Relaxed structures: AlB2N3

Biaxial strain was applied to AlB2N3 in the (11-20) plane. Positive strain is tensile. Indices refer to the conventional cell of the ordered crystal (P3m1). On the cubic axes of the simpler crystal in which B and Al aren't told apart, (11-20) is of the type {110}. The atoms and the rest of the lattice relaxed, so that the only stress is the imposed one.

AlB2N3 (P3m1), -1% biaxial strain in the (11-20) plane, relaxed in r2SCAN (VASP):
{"group": "Cm", "cell": {"a": 4.719, "b": 2.765, "c": 6.695, "beta": 90.0}, "sites": [["Al", "2a", 0.0018, 0, 0.9983], ["B", "2a", 0.1654, 0.5, 0.6589], ["B", "2a", 0.3323, 0, 0.3525], ["N", "2a", 0.0006, 0, 0.2755], ["N", "2a", 0.1663, 0.5, 0.8846], ["N", "2a", 0.3336, 0, 0.5802]]}

AlB2N3 (P3m1), -1% biaxial strain in the (11-20) plane, relaxed in PBEsol (Quantum ESPRESSO):
{"group": "Cm", "cell": {"a": 4.708, "b": 2.759, "c": 6.713, "beta": 90.0}, "sites": [["Al", "2a", 0.002, 0, 0.9992], ["B", "2a", 0.1656, 0.5, 0.6579], ["B", "2a", 0.3324, 0, 0.3528], ["N", "2a", 0.0002, 0, 0.2773], ["N", "2a", 0.1664, 0.5, 0.8827], ["N", "2a", 0.3335, 0, 0.5802]]}

AlB2N3 (P3m1), -1% biaxial strain in the (11-20) plane, relaxed in LDA (SIESTA):
{"group": "Cm", "cell": {"a": 4.671, "b": 2.736, "c": 6.662, "beta": 90.0}, "sites": [["Al", "2a", 0.0019, 0, 0.9991], ["B", "2a", 0.1659, 0.5, 0.6578], ["B", "2a", 0.3325, 0, 0.3519], ["N", "2a", 0.1664, 0.5, 0.8841], ["N", "2a", 0.3334, 0, 0.5807], ["N", "2a", 0.4999, 0.5, 0.2764]]}

AlB2N3 (P3m1), +1% biaxial strain in the (11-20) plane, relaxed in r2SCAN (VASP):
{"group": "Cm", "cell": {"a": 4.815, "b": 2.74, "c": 6.83, "beta": 90.0}, "sites": [["Al", "2a", 0.0015, 0, 0.0021], ["B", "2a", 0.1657, 0.5, 0.6466], ["B", "2a", 0.3317, 0, 0.3406], ["N", "2a", 0.0013, 0, 0.7247], ["N", "2a", 0.1671, 0.5, 0.42], ["N", "2a", 0.3328, 0, 0.1161]]}

AlB2N3 (P3m1), +1% biaxial strain in the (11-20) plane, relaxed in PBEsol (Quantum ESPRESSO):
{"group": "Cm", "cell": {"a": 4.803, "b": 2.734, "c": 6.848, "beta": 90.0}, "sites": [["Al", "2a", 0.0016, 0, 0.0012], ["B", "2a", 0.1658, 0.5, 0.6462], ["B", "2a", 0.332, 0, 0.3416], ["N", "2a", 0.0008, 0, 0.7229], ["N", "2a", 0.167, 0.5, 0.42], ["N", "2a", 0.3329, 0, 0.1181]]}

AlB2N3 (P3m1), +1% biaxial strain in the (11-20) plane, relaxed in LDA (SIESTA):
{"group": "Cm", "cell": {"a": 4.766, "b": 2.714, "c": 6.797, "beta": 90.0}, "sites": [["Al", "2a", 0.0016, 0, 0.0013], ["B", "2a", 0.1659, 0.5, 0.647], ["B", "2a", 0.3323, 0, 0.3417], ["N", "2a", 0.0005, 0, 0.7236], ["N", "2a", 0.1668, 0.5, 0.4196], ["N", "2a", 0.3329, 0, 0.1167]]}

AlB2N3 (P3m1), +2% biaxial strain in the (11-20) plane, relaxed in r2SCAN (VASP):
{"group": "Cm", "cell": {"a": 4.862, "b": 2.728, "c": 6.898, "beta": 90.0}, "sites": [["Al", "2a", 0.0026, 0, 0.0023], ["B", "2a", 0.1647, 0.5, 0.6461], ["B", "2a", 0.3295, 0, 0.3403], ["N", "2a", 0.0033, 0, 0.7247], ["N", "2a", 0.1679, 0.5, 0.4201], ["N", "2a", 0.332, 0, 0.1164]]}

AlB2N3 (P3m1), +2% biaxial strain in the (11-20) plane, relaxed in PBEsol (Quantum ESPRESSO):
{"group": "Cm", "cell": {"a": 4.851, "b": 2.723, "c": 6.916, "beta": 90.0}, "sites": [["Al", "2a", 0.0028, 0, 0.0016], ["B", "2a", 0.1649, 0.5, 0.6457], ["B", "2a", 0.3302, 0, 0.3413], ["N", "2a", 0.0022, 0, 0.7229], ["N", "2a", 0.1675, 0.5, 0.4201], ["N", "2a", 0.3322, 0, 0.1185]]}

AlB2N3 (P3m1), +2% biaxial strain in the (11-20) plane, other dimensions held, relaxed in r2SCAN (VASP):
{"group": "Cm", "cell": {"a": 4.862, "b": 2.752, "c": 6.898, "beta": 90.0}, "sites": [["Al", "2a", 0.0018, 0, 0.0026], ["B", "2a", 0.1653, 0.5, 0.6461], ["B", "2a", 0.3306, 0, 0.3402], ["N", "2a", 0.0024, 0, 0.7248], ["N", "2a", 0.1675, 0.5, 0.4201], ["N", "2a", 0.3324, 0, 0.1162]]}

AlB2N3 (P3m1), +2% biaxial strain in the (11-20) plane, other dimensions held, relaxed in PBEsol (Quantum ESPRESSO):
{"group": "Cm", "cell": {"a": 4.851, "b": 2.746, "c": 6.916, "beta": 90.0}, "sites": [["Al", "2a", 0.002, 0, 0.0019], ["B", "2a", 0.1654, 0.5, 0.6457], ["B", "2a", 0.3311, 0, 0.3412], ["N", "2a", 0.0017, 0, 0.7229], ["N", "2a", 0.1673, 0.5, 0.4201], ["N", "2a", 0.3325, 0, 0.1182]]}

AlB2N3 (P3m1), +2% biaxial strain in the (11-20) plane, other dimensions held, relaxed in LDA (SIESTA):
{"group": "Cm", "cell": {"a": 4.813, "b": 2.724, "c": 6.864, "beta": 90.0}, "sites": [["Al", "2a", 0.0021, 0, 0.0019], ["B", "2a", 0.1656, 0.5, 0.6466], ["B", "2a", 0.3315, 0, 0.3413], ["N", "2a", 0.0011, 0, 0.7236], ["N", "2a", 0.1671, 0.5, 0.4197], ["N", "2a", 0.3326, 0, 0.1169]]}
